Relaxed structures: PbSi4C5

Biaxial strain was applied to PbSi4C5 in the (0001) plane. Positive strain is tensile. Indices refer to the conventional cell of the ordered crystal (R3m). The atoms and the rest of the lattice relaxed, so that the only stress is the imposed one.

PbSi4C5 (R3m), -1.2% biaxial strain in the (0001) plane, relaxed in PBE:
{"group": "R3m", "cell": {"a": 3.179, "c": 40.119}, "sites": [["C", "3a", 0, 0, 0.143], ["C", "3a", 0, 0, 0.3916], ["C", "3a", 0, 0, 0.6003], ["C", "3a", 0, 0, 0.8709], ["C", "3a", 0, 0, 0.9966], ["Pb", "3a", 0, 0, 0.4493], ["Si", "3a", 0, 0, 0.0439], ["Si", "3a", 0, 0, 0.1887], ["Si", "3a", 0, 0, 0.6476], ["Si", "3a", 0, 0, 0.9181]]}

PbSi4C5 (R3m), -2.4% biaxial strain in the (0001) plane, relaxed in PBE:
{"group": "R3m", "cell": {"a": 3.14, "c": 40.241}, "sites": [["C", "3a", 0, 0, 0.0034], ["C", "3a", 0, 0, 0.1289], ["C", "3a", 0, 0, 0.3996], ["C", "3a", 0, 0, 0.6084], ["C", "3a", 0, 0, 0.8567], ["Pb", "3a", 0, 0, 0.551], ["Si", "3a", 0, 0, 0.082], ["Si", "3a", 0, 0, 0.3525], ["Si", "3a", 0, 0, 0.8113], ["Si", "3a", 0, 0, 0.9562]]}

PbSi4C5 (R3m), -3.6% biaxial strain in the (0001) plane, relaxed in PBE:
{"group": "R3m", "cell": {"a": 3.102, "c": 40.367}, "sites": [["C", "3a", 0, 0, 0.0033], ["C", "3a", 0, 0, 0.1288], ["C", "3a", 0, 0, 0.3995], ["C", "3a", 0, 0, 0.6084], ["C", "3a", 0, 0, 0.8565], ["Pb", "3a", 0, 0, 0.5513], ["Si", "3a", 0, 0, 0.082], ["Si", "3a", 0, 0, 0.3526], ["Si", "3a", 0, 0, 0.8113], ["Si", "3a", 0, 0, 0.9564]]}

PbSi4C5 (R3m), -3.6% biaxial strain in the (0001) plane, other dimensions held, relaxed in PBE:
{"group": "R3m", "cell": {"a": 3.102, "c": 40.001}, "sites": [["C", "3a", 0, 0, 0.0033], ["C", "3a", 0, 0, 0.1289], ["C", "3a", 0, 0, 0.3996], ["C", "3a", 0, 0, 0.6083], ["C", "3a", 0, 0, 0.8567], ["Pb", "3a", 0, 0, 0.5513], ["Si", "3a", 0, 0, 0.082], ["Si", "3a", 0, 0, 0.3525], ["Si", "3a", 0, 0, 0.8113], ["Si", "3a", 0, 0, 0.9563]]}
